Relaxed structures: MoAl12

In MoAl12, one Al atom in 48 was replaced by Be or Nb. All runs used one cell of 52 atoms, in which the atoms and the lattice relaxed.

Be substituting for Al in MoAl12 (Im-3), 1 in 48, relaxed in r2SCAN:
52
Lattice="7.5306 0.0029 -7.51 -7.5278 7.5104 0 0.0029 7.5132 7.51" pbc="T T T"
Al 2.359 3.748 -6.06
Al 5.158 3.778 -6.075
Al -1.398 7.509 -5.193
Al 1.411 7.518 -5.211
Al 3.766 1.438 -5.13
Al 3.761 6.074 -5.148
Al 1.452 2.353 -3.75
Al 6.08 2.363 -3.758
Al 1.448 5.156 -3.754
Al 6.075 5.158 -3.752
Mo 3.766 3.754 -3.747
Al 3.771 6.058 -2.35
Al -1.413 7.538 -2.266
Al 1.398 7.511 -2.315
Al -3.733 8.961 -2.292
Al -0.004 2.312 -1.395
Al 2.357 3.755 -1.443
Al -0.015 5.211 -1.394
Al -0.015 9.814 -1.386
Al -2.366 11.211 -1.403
Al -0.003 12.704 -1.4
Al -5.228 6.103 0
Al 2.316 6.113 0
Al 5.217 6.103 0
Al -2.355 6.234 0
Mo 0.015 7.515 0
Mo 7.524 7.512 0
Al -5.187 8.903 0
Be -2.113 8.945 0
Al 2.321 8.91 0
Al 5.209 8.913 0
Al -0.004 2.312 1.395
Al -0.015 5.211 1.394
Al -0.015 9.814 1.386
Al -2.366 11.211 1.403
Al -5.171 11.265 1.443
Al -0.003 12.704 1.4
Al -1.413 7.538 2.266
Al 1.398 7.511 2.315
Al -3.733 8.961 2.292
Al -3.757 13.568 2.35
Mo -3.761 11.264 3.747
Al -6.075 9.864 3.75
Al -1.448 9.873 3.758
Al -6.08 12.666 3.754
Al -1.453 12.668 3.752
Al -3.762 8.948 5.13
Al -3.767 13.584 5.148
Al -1.398 7.509 5.193
Al 1.411 7.518 5.211
Al -5.169 11.259 6.06
Al -2.37 11.288 6.075

Be substituting for Al in MoAl12 (Im-3), 1 in 48, relaxed in PBEsol:
52
Lattice="7.5279 0.0038 -7.5083 -7.5241 7.506 0 0.0038 7.5098 7.5083" pbc="T T T"
Al 2.366 3.745 -6.066
Al 5.147 3.78 -6.085
Al -1.386 7.505 -5.183
Al 1.404 7.515 -5.203
Al 3.765 1.427 -5.118
Al 3.758 6.079 -5.136
Al 6.087 2.372 -3.76
Al 1.438 5.144 -3.752
Al 6.081 5.148 -3.751
Al 1.445 2.36 -3.749
Mo 3.765 3.753 -3.747
Al 3.771 6.062 -2.357
Al -1.403 7.535 -2.275
Al 1.389 7.507 -2.324
Al -3.726 8.948 -2.299
Al -0.001 2.319 -1.385
Al 2.364 3.753 -1.434
Al -0.017 5.202 -1.384
Al -0.016 9.816 -1.378
Al -2.374 11.201 -1.394
Al -0.003 12.69 -1.392
Al -5.222 6.103 0
Al 2.324 6.12 0
Al 5.209 6.109 0
Al -2.371 6.262 0
Mo 0.015 7.514 0
Mo 7.524 7.51 0
Al -5.158 8.884 0
Be -2.118 8.935 0
Al 2.33 8.898 0
Al 5.2 8.9 0
Al -0.001 2.319 1.385
Al -0.017 5.202 1.384
Al -0.016 9.816 1.378
Al -2.374 11.201 1.394
Al -5.16 11.259 1.434
Al -0.003 12.69 1.392
Al -1.403 7.535 2.275
Al 1.389 7.507 2.324
Al -3.726 8.948 2.299
Al -3.753 13.568 2.357
Al -6.079 9.866 3.749
Mo -3.759 11.259 3.747
Al -1.437 9.878 3.76
Al -6.086 12.65 3.752
Al -1.443 12.654 3.751
Al -3.759 8.933 5.118
Al -3.766 13.585 5.136
Al -1.386 7.505 5.183
Al 1.404 7.515 5.203
Al -5.158 11.251 6.066
Al -2.377 11.286 6.085

Be substituting for Al in MoAl12 (Im-3), 1 in 48, relaxed in r2SCAN+SOC:
52
Lattice="7.5315 0.0017 -7.5103 -7.5298 7.5116 0 0.0017 7.5133 7.5103" pbc="T T T"
Al 2.358 3.748 -6.06
Al 5.159 3.776 -6.075
Al 3.761 6.071 -5.151
Al -1.402 7.509 -5.195
Al 1.411 7.518 -5.213
Al 3.765 1.438 -5.131
Al 1.453 2.352 -3.751
Al 6.08 2.361 -3.757
Al 1.449 5.157 -3.754
Al 6.074 5.158 -3.752
Mo 3.766 3.753 -3.748
Al 3.77 6.057 -2.349
Al -1.417 7.539 -2.264
Al 1.398 7.51 -2.314
Al -3.736 8.963 -2.291
Al -0.005 2.312 -1.396
Al 2.355 3.755 -1.444
Al -0.016 5.212 -1.395
Al -0.016 9.814 -1.387
Al -2.366 11.212 -1.404
Al -0.004 12.705 -1.401
Al -5.231 6.103 0
Al 2.315 6.112 0
Al 5.216 6.102 0
Al -2.354 6.229 0
Mo 0.014 7.515 0
Mo 7.522 7.511 0
Al -5.196 8.906 0
Be -2.108 8.946 0
Al 2.32 8.911 0
Al 5.209 8.913 0
Al -0.005 2.312 1.396
Al -0.016 5.212 1.395
Al -0.016 9.814 1.387
Al -2.366 11.212 1.404
Al -5.174 11.267 1.444
Al -0.004 12.705 1.401
Al -1.417 7.539 2.264
Al 1.398 7.51 2.314
Al -3.736 8.963 2.291
Al -3.759 13.568 2.349
Mo -3.763 11.265 3.748
Al -6.077 9.864 3.751
Al -1.45 9.872 3.757
Al -6.081 12.669 3.754
Al -1.455 12.67 3.752
Al -3.764 8.95 5.131
Al -1.402 7.509 5.195
Al 1.411 7.518 5.213
Al -3.769 13.583 5.151
Al -5.172 11.26 6.06
Al -2.371 11.288 6.075

Be substituting for Al in MoAl12 (Im-3), 1 in 48, relaxed in HSE06:
52
Lattice="7.5426 0.0045 -7.5215 -7.5381 7.5195 0 0.0045 7.524 7.5215" pbc="T T T"
Al 2.372 3.753 -6.074
Al 5.158 3.787 -6.091
Al -1.389 7.519 -5.195
Al 1.407 7.53 -5.216
Al 3.772 1.434 -5.127
Al 3.766 6.089 -5.147
Al 1.45 2.365 -3.756
Al 6.095 2.376 -3.766
Mo 3.773 3.76 -3.754
Al 1.445 5.155 -3.759
Al 6.09 5.157 -3.757
Al 3.779 6.071 -2.362
Al -1.406 7.55 -2.273
Al 1.391 7.52 -2.325
Al -3.737 8.969 -2.305
Al -0.001 2.319 -1.388
Al 2.37 3.76 -1.441
Al -0.017 5.215 -1.387
Al -0.013 9.832 -1.381
Al -2.376 11.223 -1.399
Al -0.001 12.717 -1.394
Al -5.234 6.116 0
Al 2.327 6.131 0
Al 5.222 6.122 0
Al -2.372 6.271 0
Mo 0.018 7.527 0
Mo 7.537 7.525 0
Al -5.174 8.902 0
Al 2.332 8.915 0
Al 5.215 8.917 0
Be -2.105 8.951 0
Al -0.001 2.319 1.388
Al -0.017 5.215 1.387
Al -0.013 9.832 1.381
Al -2.376 11.223 1.399
Al -5.168 11.28 1.441
Al -0.001 12.717 1.394
Al -1.406 7.55 2.273
Al 1.391 7.52 2.325
Al -3.737 8.969 2.305
Al -3.759 13.59 2.362
Al -6.088 9.885 3.756
Al -1.443 9.896 3.766
Mo -3.765 11.28 3.754
Al -6.093 12.675 3.759
Al -1.448 12.677 3.757
Al -3.766 8.953 5.127
Al -3.772 13.608 5.147
Al -1.389 7.519 5.195
Al 1.407 7.53 5.216
Al -5.166 11.272 6.074
Al -2.38 11.306 6.091

Nb substituting for Al in MoAl12 (Im-3), 1 in 48, relaxed in r2SCAN:
52
Lattice="7.5114 0.0247 -7.5445 -7.4865 7.5461 0 0.0249 7.5708 7.5445" pbc="T T T"
Al 2.337 3.799 -6.099
Al 5.155 3.815 -6.113
Al 3.754 1.473 -5.179
Al 3.754 6.125 -5.186
Al -1.382 7.579 -5.223
Al 1.428 7.564 -5.218
Al 1.445 2.376 -3.776
Al 6.082 2.405 -3.812
Mo 3.76 3.799 -3.798
Al 1.454 5.213 -3.769
Al 6.061 5.224 -3.765
Al 3.75 1.473 -2.382
Al 3.792 6.108 -2.373
Al -1.373 7.558 -2.317
Al 1.448 7.568 -2.327
Al 2.398 3.791 -1.457
Al 0.04 2.338 -1.393
Al 5.182 3.794 -1.446
Al 0.021 5.237 -1.414
Al 0.014 9.888 -1.403
Al 0.029 12.856 -1.415
Mo -0.002 0.025 0
Al -2.28 6.132 0
Al 2.365 6.143 0
Al -5.197 6.151 0
Al 5.247 6.175 0
Mo 0.05 7.547 0
Al -5.159 8.923 0
Nb -2.311 8.963 0
Al 2.353 8.98 0
Al 5.231 9.005 0
Al 0.04 2.338 1.393
Al 0.021 5.237 1.414
Al 0.014 9.888 1.403
Al -2.305 11.34 1.446
Al 0.029 12.856 1.415
Al -5.089 11.337 1.457
Al -1.373 7.558 2.317
Al 1.448 7.568 2.327
Al -3.737 9.019 2.382
Al -3.694 13.654 2.373
Al -6.041 9.922 3.776
Al -1.405 9.951 3.812
Mo -3.727 11.345 3.798
Al -6.032 12.759 3.769
Al -1.425 12.77 3.765
Al -1.382 7.579 5.223
Al 1.428 7.564 5.218
Al -3.733 9.019 5.179
Al -3.733 13.671 5.186
Al -5.149 11.345 6.099
Al -2.332 11.361 6.113

Nb substituting for Al in MoAl12 (Im-3), 1 in 48, relaxed in PBEsol:
52
Lattice="7.5086 0.0261 -7.5405 -7.4824 7.541 0 0.0262 7.5671 7.5405" pbc="T T T"
Al 2.346 3.791 -6.102
Al 5.142 3.816 -6.118
Al 3.754 1.459 -5.161
Al 3.751 6.13 -5.173
Al -1.368 7.575 -5.211
Al 1.424 7.562 -5.21
Al 1.438 2.383 -3.773
Al 6.089 2.416 -3.811
Mo 3.759 3.798 -3.793
Al 1.442 5.2 -3.768
Al 6.068 5.216 -3.762
Al 3.758 1.471 -2.376
Al 3.794 6.115 -2.379
Al -1.368 7.558 -2.315
Al 1.438 7.564 -2.336
Al 0.041 2.346 -1.383
Al 2.4 3.794 -1.449
Al 5.169 3.79 -1.432
Al 0.017 5.226 -1.403
Al 0.014 9.894 -1.391
Al 0.03 12.837 -1.403
Mo 0 0.027 0
Al -5.192 6.146 0
Al -2.299 6.148 0
Al 2.377 6.152 0
Al 5.239 6.183 0
Mo 0.054 7.541 0
Al -5.135 8.906 0
Nb -2.294 8.953 0
Al 2.362 8.964 0
Al 5.221 8.991 0
Al 0.041 2.346 1.383
Al 0.017 5.226 1.403
Al 0.014 9.894 1.391
Al -5.083 11.335 1.449
Al -2.313 11.331 1.432
Al 0.03 12.837 1.403
Al -1.368 7.558 2.315
Al 1.438 7.564 2.336
Al -3.724 9.012 2.376
Al -3.689 13.656 2.379
Al -6.044 9.924 3.773
Al -1.393 9.957 3.811
Mo -3.723 11.339 3.793
Al -6.04 12.741 3.768
Al -1.414 12.757 3.762
Al -1.368 7.575 5.211
Al 1.424 7.562 5.21
Al -3.729 9 5.161
Al -3.731 13.671 5.173
Al -5.137 11.332 6.102
Al -2.34 11.357 6.118

Nb substituting for Al in MoAl12 (Im-3), 1 in 48, relaxed in r2SCAN+SOC:
52
Lattice="7.5109 0.0235 -7.5458 -7.4873 7.5459 0 0.0236 7.5693 7.5458" pbc="T T T"
Al 2.337 3.798 -6.099
Al 5.154 3.813 -6.114
Al 3.754 1.471 -5.18
Al 3.753 6.123 -5.186
Al -1.384 7.579 -5.225
Al 1.425 7.563 -5.218
Al 1.444 2.375 -3.776
Al 6.081 2.404 -3.813
Mo 3.759 3.797 -3.798
Al 1.454 5.212 -3.767
Al 6.061 5.221 -3.766
Al 3.749 1.472 -2.384
Al 3.791 6.107 -2.373
Al -1.372 7.556 -2.319
Al 1.447 7.568 -2.326
Al 2.397 3.79 -1.456
Al 0.04 2.337 -1.393
Al 5.179 3.792 -1.447
Al 0.022 5.235 -1.413
Al 0.012 9.887 -1.404
Al 0.026 12.855 -1.416
Mo -0.002 0.023 0
Al -2.279 6.129 0
Al 2.364 6.142 0
Al -5.198 6.152 0
Al 5.243 6.174 0
Mo 0.049 7.548 0
Al -5.162 8.923 0
Nb -2.314 8.958 0
Al 2.353 8.979 0
Al 5.23 9.003 0
Al 0.04 2.337 1.393
Al 0.022 5.235 1.413
Al 0.012 9.887 1.404
Al -2.309 11.338 1.447
Al 0.026 12.855 1.416
Al -5.091 11.336 1.456
Al -1.372 7.556 2.319
Al 1.447 7.568 2.326
Al -3.739 9.018 2.384
Al -3.697 13.653 2.373
Al -6.043 9.921 3.776
Al -1.406 9.949 3.813
Mo -3.729 11.343 3.798
Al -6.034 12.758 3.767
Al -1.426 12.767 3.766
Al -1.384 7.579 5.225
Al 1.425 7.563 5.218
Al -3.733 9.017 5.18
Al -3.735 13.669 5.186
Al -5.15 11.344 6.099
Al -2.333 11.359 6.114

Nb substituting for Al in MoAl12 (Im-3), 1 in 48, relaxed in HSE06:
52
Lattice="7.5185 0.0261 -7.5574 -7.4923 7.5591 0 0.0262 7.5852 7.5574" pbc="T T T"
Al 2.343 3.802 -6.108
Al 5.147 3.825 -6.131
Al 3.756 1.468 -5.174
Al 3.752 6.138 -5.185
Al -1.373 7.597 -5.228
Al 1.427 7.578 -5.223
Al 1.442 2.387 -3.78
Al 6.096 2.425 -3.83
Mo 3.764 3.806 -3.802
Al 1.445 5.215 -3.775
Al 6.066 5.23 -3.767
Al 3.764 1.478 -2.38
Al 3.8 6.126 -2.385
Al -1.372 7.574 -2.319
Al 1.443 7.581 -2.34
Al 2.405 3.807 -1.459
Al 0.049 2.349 -1.385
Al 5.181 3.793 -1.437
Al 0.017 5.246 -1.408
Al 0.013 9.91 -1.398
Al 0.026 12.878 -1.41
Mo 0.002 0.028 0
Al -5.207 6.158 0
Al -2.296 6.155 0
Al 2.381 6.166 0
Al 5.256 6.191 0
Mo 0.049 7.563 0
Al -5.142 8.923 0
Nb -2.289 8.969 0
Al 2.365 8.988 0
Al 5.235 9.013 0
Al 0.049 2.349 1.385
Al 0.017 5.246 1.408
Al 0.013 9.91 1.398
Al -2.311 11.352 1.437
Al 0.026 12.878 1.41
Al -5.087 11.366 1.459
Al -1.372 7.574 2.319
Al 1.443 7.581 2.34
Al -3.729 9.038 2.38
Al -3.692 13.685 2.385
Al -6.05 9.946 3.78
Al -1.397 9.984 3.83
Mo -3.728 11.365 3.802
Al -6.047 12.774 3.775
Al -1.426 12.789 3.767
Al -1.373 7.597 5.228
Al 1.427 7.578 5.223
Al -3.737 9.027 5.174
Al -3.74 13.697 5.185
Al -5.149 11.361 6.108
Al -2.345 11.384 6.131
